Relaxed structures: Al8P3As4Sb

In Al8P3As4Sb, every Al atom was replaced by B or In. Each began in the structure of Al8P3As4Sb, and the atoms and the lattice relaxed within its symmetry.

Al8P3As4Sb (Pm), relaxed in r2SCAN (our DFT code):
{"group": "Pm", "cell": {"a": 6.937, "b": 4.006, "c": 13.283, "beta": 100.06}, "sites": [["Al", "1a", 0.0002, 0, 0.0057], ["Al", "1a", 0.2533, 0, 0.7629], ["Al", "1a", 0.5192, 0, 0.4973], ["Al", "1a", 0.7472, 0, 0.2416], ["Al", "1b", 0.2496, 0.5, 0.246], ["Al", "1b", 0.5038, 0.5, 0.0065], ["Al", "1b", 0.7506, 0.5, 0.7474], ["Al", "1b", 0.9752, 0.5, 0.4922], ["As", "1a", 0.4402, 0, 0.3089], ["As", "1a", 0.9343, 0, 0.8168], ["As", "1b", 0.4448, 0.5, 0.8194], ["As", "1b", 0.9322, 0.5, 0.3051], ["P", "1a", 0.687, 0, 0.0615], ["P", "1b", 0.1878, 0.5, 0.0627], ["P", "1b", 0.6858, 0.5, 0.5624], ["Sb", "1a", 0.1887, 0, 0.5636]]}

Al8P3As4Sb (Pm), relaxed in AM05 (VASP):
{"group": "Pm", "cell": {"a": 6.94, "b": 4.009, "c": 13.29, "beta": 100.07}, "sites": [["Al", "1a", 0.0004, 0, 0.0062], ["Al", "1a", 0.2533, 0, 0.7632], ["Al", "1a", 0.5199, 0, 0.4973], ["Al", "1a", 0.7471, 0, 0.2412], ["Al", "1b", 0.2497, 0.5, 0.2457], ["Al", "1b", 0.5039, 0.5, 0.0069], ["Al", "1b", 0.7508, 0.5, 0.7472], ["Al", "1b", 0.9743, 0.5, 0.4922], ["As", "1a", 0.4403, 0, 0.3088], ["As", "1a", 0.9341, 0, 0.817], ["As", "1b", 0.4453, 0.5, 0.8195], ["As", "1b", 0.9321, 0.5, 0.3049], ["P", "1a", 0.6868, 0, 0.0612], ["P", "1b", 0.1877, 0.5, 0.0625], ["P", "1b", 0.6854, 0.5, 0.5625], ["Sb", "1a", 0.1888, 0, 0.5637]]}

Al8P3As4Sb (Pm), relaxed in SCAN+rVV10 (VASP):
{"group": "Pm", "cell": {"a": 6.918, "b": 3.993, "c": 13.247, "beta": 100.07}, "sites": [["Al", "1a", 0.0007, 0, 0.0055], ["Al", "1a", 0.253, 0, 0.7628], ["Al", "1a", 0.5199, 0, 0.4972], ["Al", "1a", 0.7468, 0, 0.2417], ["Al", "1b", 0.2492, 0.5, 0.246], ["Al", "1b", 0.5046, 0.5, 0.007], ["Al", "1b", 0.75, 0.5, 0.7472], ["Al", "1b", 0.9744, 0.5, 0.4918], ["As", "1a", 0.4399, 0, 0.3088], ["As", "1a", 0.9337, 0, 0.8165], ["As", "1b", 0.4447, 0.5, 0.8196], ["As", "1b", 0.9317, 0.5, 0.305], ["P", "1a", 0.6881, 0, 0.062], ["P", "1b", 0.1885, 0.5, 0.0629], ["P", "1b", 0.6861, 0.5, 0.5626], ["Sb", "1a", 0.1889, 0, 0.5634]]}

Al8P3As4Sb (Pm), relaxed in PBEsol0 (our DFT code):
{"group": "Pm", "cell": {"a": 6.897, "b": 3.979, "c": 13.205, "beta": 100.03}, "sites": [["Al", "1a", 0.0003, 0, 0.0058], ["Al", "1a", 0.2532, 0, 0.7629], ["Al", "1a", 0.5189, 0, 0.4973], ["Al", "1a", 0.7472, 0, 0.2416], ["Al", "1b", 0.2497, 0.5, 0.246], ["Al", "1b", 0.5037, 0.5, 0.0066], ["Al", "1b", 0.7507, 0.5, 0.7473], ["Al", "1b", 0.9753, 0.5, 0.4923], ["As", "1a", 0.4403, 0, 0.3089], ["As", "1a", 0.9342, 0, 0.8169], ["As", "1b", 0.4451, 0.5, 0.8193], ["As", "1b", 0.9324, 0.5, 0.3052], ["P", "1a", 0.687, 0, 0.0614], ["P", "1b", 0.1878, 0.5, 0.0626], ["P", "1b", 0.6856, 0.5, 0.5624], ["Sb", "1a", 0.1887, 0, 0.5637]]}

Al8P3As4Sb (Pm), relaxed in optB88-vdW (CP2K):
{"group": "Pm", "cell": {"a": 6.989, "b": 4.036, "c": 13.386, "beta": 100.06}, "sites": [["Al", "1a", 0.0002, 0, 0.0061], ["Al", "1a", 0.2531, 0, 0.7626], ["Al", "1a", 0.5191, 0, 0.4976], ["Al", "1a", 0.7471, 0, 0.2412], ["Al", "1b", 0.2494, 0.5, 0.2457], ["Al", "1b", 0.5041, 0.5, 0.0068], ["Al", "1b", 0.7505, 0.5, 0.7468], ["Al", "1b", 0.9757, 0.5, 0.4928], ["As", "1a", 0.4404, 0, 0.3088], ["As", "1a", 0.9342, 0, 0.8167], ["As", "1b", 0.4448, 0.5, 0.8194], ["As", "1b", 0.932, 0.5, 0.3053], ["P", "1a", 0.687, 0, 0.0617], ["P", "1b", 0.1879, 0.5, 0.0628], ["P", "1b", 0.6861, 0.5, 0.5621], ["Sb", "1a", 0.1885, 0, 0.5635]]}

B8P3As4Sb (Pm), relaxed in r2SCAN (our DFT code):
{"group": "Pm", "cell": {"a": 5.827, "b": 3.358, "c": 11.14, "beta": 99.97}, "sites": [["As", "1a", 0.4404, 0, 0.3084], ["As", "1a", 0.9361, 0, 0.8159], ["As", "1b", 0.4436, 0.5, 0.8194], ["As", "1b", 0.9303, 0.5, 0.3056], ["B", "1a", 0.2544, 0, 0.7634], ["B", "1a", 0.5232, 0, 0.4984], ["B", "1a", 0.7463, 0, 0.2403], ["B", "1a", 0.9994, 0, 0.0072], ["B", "1b", 0.2482, 0.5, 0.245], ["B", "1b", 0.5059, 0.5, 0.0083], ["B", "1b", 0.75, 0.5, 0.7447], ["B", "1b", 0.9709, 0.5, 0.492], ["P", "1a", 0.6882, 0, 0.0643], ["P", "1b", 0.1878, 0.5, 0.0644], ["P", "1b", 0.6893, 0.5, 0.5601], ["Sb", "1a", 0.1862, 0, 0.5626]]}

B8P3As4Sb (Pm), relaxed in PBEsol (our DFT code):
{"group": "Pm", "cell": {"a": 5.805, "b": 3.346, "c": 11.099, "beta": 99.97}, "sites": [["As", "1a", 0.4405, 0, 0.3085], ["As", "1a", 0.9358, 0, 0.816], ["As", "1b", 0.4439, 0.5, 0.8195], ["As", "1b", 0.9303, 0.5, 0.3053], ["B", "1a", 0.2544, 0, 0.7636], ["B", "1a", 0.5238, 0, 0.4985], ["B", "1a", 0.7463, 0, 0.2401], ["B", "1a", 0.9995, 0, 0.0073], ["B", "1b", 0.2482, 0.5, 0.2449], ["B", "1b", 0.5058, 0.5, 0.0086], ["B", "1b", 0.7497, 0.5, 0.7445], ["B", "1b", 0.9704, 0.5, 0.4918], ["P", "1a", 0.6881, 0, 0.0641], ["P", "1b", 0.1878, 0.5, 0.0642], ["P", "1b", 0.6889, 0.5, 0.5603], ["Sb", "1a", 0.1865, 0, 0.5627]]}

B8P3As4Sb (Pm), relaxed in HSE06 (our DFT code):
{"group": "Pm", "cell": {"a": 5.811, "b": 3.348, "c": 11.11, "beta": 99.97}, "sites": [["As", "1a", 0.4404, 0, 0.3084], ["As", "1a", 0.936, 0, 0.8159], ["As", "1b", 0.4436, 0.5, 0.8194], ["As", "1b", 0.9304, 0.5, 0.3055], ["B", "1a", 0.2543, 0, 0.7633], ["B", "1a", 0.5231, 0, 0.4984], ["B", "1a", 0.7464, 0, 0.2404], ["B", "1a", 0.9995, 0, 0.0071], ["B", "1b", 0.2482, 0.5, 0.2451], ["B", "1b", 0.5058, 0.5, 0.0083], ["B", "1b", 0.7498, 0.5, 0.7447], ["B", "1b", 0.9711, 0.5, 0.492], ["P", "1a", 0.6882, 0, 0.0642], ["P", "1b", 0.1879, 0.5, 0.0644], ["P", "1b", 0.6891, 0.5, 0.5602], ["Sb", "1a", 0.1862, 0, 0.5626]]}

In8P3As4Sb (Pm), relaxed in PBEsol (our DFT code):
{"group": "Pm", "cell": {"a": 7.428, "b": 4.287, "c": 14.228, "beta": 100.1}, "sites": [["As", "1a", 0.4403, 0, 0.3092], ["As", "1a", 0.9338, 0, 0.8168], ["As", "1b", 0.4451, 0.5, 0.8188], ["As", "1b", 0.9332, 0.5, 0.306], ["In", "1a", 0.0007, 0, 0.0059], ["In", "1a", 0.2524, 0, 0.7625], ["In", "1a", 0.5167, 0, 0.4973], ["In", "1a", 0.7472, 0, 0.2419], ["In", "1b", 0.2497, 0.5, 0.246], ["In", "1b", 0.5033, 0.5, 0.0064], ["In", "1b", 0.7507, 0.5, 0.7466], ["In", "1b", 0.977, 0.5, 0.4928], ["P", "1a", 0.6869, 0, 0.0611], ["P", "1b", 0.1879, 0.5, 0.0624], ["P", "1b", 0.6857, 0.5, 0.5621], ["Sb", "1a", 0.1894, 0, 0.5644]]}

In8P3As4Sb (Pm), relaxed in AM05 (VASP):
{"group": "Pm", "cell": {"a": 7.448, "b": 4.297, "c": 14.263, "beta": 100.08}, "sites": [["As", "1a", 0.4398, 0, 0.3092], ["As", "1a", 0.9343, 0, 0.8167], ["As", "1b", 0.4451, 0.5, 0.8187], ["As", "1b", 0.9328, 0.5, 0.3061], ["In", "1a", 0.0006, 0, 0.0059], ["In", "1a", 0.2527, 0, 0.7622], ["In", "1a", 0.5169, 0, 0.4973], ["In", "1a", 0.7467, 0, 0.2419], ["In", "1b", 0.2492, 0.5, 0.2459], ["In", "1b", 0.5034, 0.5, 0.0064], ["In", "1b", 0.7509, 0.5, 0.7467], ["In", "1b", 0.9772, 0.5, 0.4929], ["P", "1a", 0.687, 0, 0.0613], ["P", "1b", 0.1879, 0.5, 0.0624], ["P", "1b", 0.686, 0.5, 0.5621], ["Sb", "1a", 0.1895, 0, 0.5642]]}

In8P3As4Sb (Pm), relaxed in PBEsol0 (our DFT code):
{"group": "Pm", "cell": {"a": 7.373, "b": 4.255, "c": 14.117, "beta": 100.05}, "sites": [["As", "1a", 0.4401, 0, 0.3094], ["As", "1a", 0.9342, 0, 0.8165], ["As", "1b", 0.4447, 0.5, 0.8186], ["As", "1b", 0.933, 0.5, 0.3061], ["In", "1a", 0.0005, 0, 0.0055], ["In", "1a", 0.2527, 0, 0.7617], ["In", "1a", 0.5164, 0, 0.4977], ["In", "1a", 0.7475, 0, 0.2423], ["In", "1b", 0.2497, 0.5, 0.2464], ["In", "1b", 0.5032, 0.5, 0.0061], ["In", "1b", 0.7506, 0.5, 0.7467], ["In", "1b", 0.9786, 0.5, 0.4932], ["P", "1a", 0.6868, 0, 0.0612], ["P", "1b", 0.1877, 0.5, 0.0625], ["P", "1b", 0.6858, 0.5, 0.562], ["Sb", "1a", 0.1885, 0, 0.564]]}

In8P3As4Sb (Pm), relaxed in HSE06 (our DFT code):
{"group": "Pm", "cell": {"a": 7.453, "b": 4.301, "c": 14.271, "beta": 100.04}, "sites": [["As", "1a", 0.4401, 0, 0.3094], ["As", "1a", 0.9343, 0, 0.8164], ["As", "1b", 0.4445, 0.5, 0.8186], ["As", "1b", 0.9328, 0.5, 0.3062], ["In", "1a", 0.0004, 0, 0.0056], ["In", "1a", 0.2527, 0, 0.7615], ["In", "1a", 0.5164, 0, 0.4978], ["In", "1a", 0.7475, 0, 0.2423], ["In", "1b", 0.2496, 0.5, 0.2464], ["In", "1b", 0.5033, 0.5, 0.0061], ["In", "1b", 0.7506, 0.5, 0.7467], ["In", "1b", 0.9787, 0.5, 0.4934], ["P", "1a", 0.6869, 0, 0.0613], ["P", "1b", 0.1877, 0.5, 0.0626], ["P", "1b", 0.686, 0.5, 0.562], ["Sb", "1a", 0.1884, 0, 0.5638]]}

In8P3As4Sb (Pm), relaxed in optB88-vdW (CP2K):
{"group": "Pm", "cell": {"a": 7.577, "b": 4.374, "c": 14.513, "beta": 100.09}, "sites": [["As", "1a", 0.4398, 0, 0.3091], ["As", "1a", 0.9342, 0, 0.8169], ["As", "1b", 0.4456, 0.5, 0.8189], ["As", "1b", 0.9324, 0.5, 0.3059], ["In", "1a", 0.0005, 0, 0.0061], ["In", "1a", 0.2529, 0, 0.7625], ["In", "1a", 0.5167, 0, 0.4973], ["In", "1a", 0.7466, 0, 0.2415], ["In", "1b", 0.249, 0.5, 0.2459], ["In", "1b", 0.5034, 0.5, 0.0066], ["In", "1b", 0.7513, 0.5, 0.7464], ["In", "1b", 0.9777, 0.5, 0.493], ["P", "1a", 0.6867, 0, 0.0612], ["P", "1b", 0.1877, 0.5, 0.0625], ["P", "1b", 0.6861, 0.5, 0.5618], ["Sb", "1a", 0.1895, 0, 0.5644]]}
